Relaxed structures: TaPtS4

In TaPtS4, every Pt atom was replaced by Zr or Ir. Each began in the structure of TaPtS4, and the atoms and the lattice relaxed within its symmetry.

TaZrS4 (P2/m), held on the lattice of TaPtS4, relaxed in PBE+D3(BJ) (GPAW):
{"group": "P2/m", "cell": {"a": 5.484, "b": 3.498, "c": 5.977, "beta": 90.5}, "sites": [["S", "2m", 0.2712, 0, 0.6581], ["S", "2n", 0.2752, 0.5, 0.1779], ["Ta", "1f", 0, 0.5, 0.5], ["Zr", "1a", 0, 0, 0]]}
